Crystal record: La6CuAuAl6Si4 (P-62m)

La6CuAuAl6Si4 was modelled from La3CuAl3Si2 (P-62m) by replacing 50% of the Cu by Au in an ordered pattern.

How was it computed?
Structure relaxed by r2SCAN in the program VASP. Also run on that structure: the hybrid HSE06 (VASP). Relaxed separately: PBEsol (GPAW) and the machine-learned potential PET-OMat-S.

Computing times, on virtual CPUs of a shared Intel Xeon server
Method | k-points | One run
r2SCAN (VASP) | 5×5×4 | not given
r2SCAN (GPAW) | 5×5×4 | 33 min on 8 CPUs
PBEsol (GPAW) | 5×5×4 | 16 min on 8 CPUs
rMGGAC (VASP) | 5×5×4 | not given
HSE06 (VASP) | 6×6×4 | not given
PET-OMat-S | n/a | under 1 s on 1 CPU
One run is the wall time to compute the 18-atom cell from scratch, at fixed geometry with those k-points, plus any analysis of its bands, orbitals and charges, which differs between methods. HSE06 (VASP) takes its exact exchange from every second k-point along each axis.

HSE06 tends to make a metal's bands too wide and its moments too large, so a GGA is often nearer to measurement. The density of states is a broadened average over interpolated bands, and can be 20% or more from the value at the Fermi level itself. The k-mesh alone can make changes of about 3% in the density of states, so its trend here is hardly resolved.

Where are the atoms?
The crystal is hexagonal, P-62m (No. 189), with a = 7.260 Å, c = 8.830 Å. Its sites are Al 6i (0, 0.2277, 0.255); Si 4h (1/3, 2/3, 0.251); Au 1a (0, 0, 0); Cu 1b (0, 0, 1/2); La 3f (0, 0.5836, 0), 3g (0, 0.5927, 1/2).

What is known of its stability?
At 0 K, PET-OMat-S finds no imaginary vibration at the zone centre.

What does the calculation predict?
Property | r2SCAN | HSE06 | PBEsol | PET-OMat-S
Formation energy (eV/atom) | −0.634 | n/a | −0.618 | −0.603
Volume per atom (Å³) | 22.39 | n/a | 21.71 | 22.37
Bulk modulus (GPa) | n/a | n/a | n/a | 72
Density of states within 0.4 eV of E_F (states/eV per atom) | 0.44 | 0.35 | 0.48 | n/a

It has no band gap in r2SCAN. It has none in HSE06 either.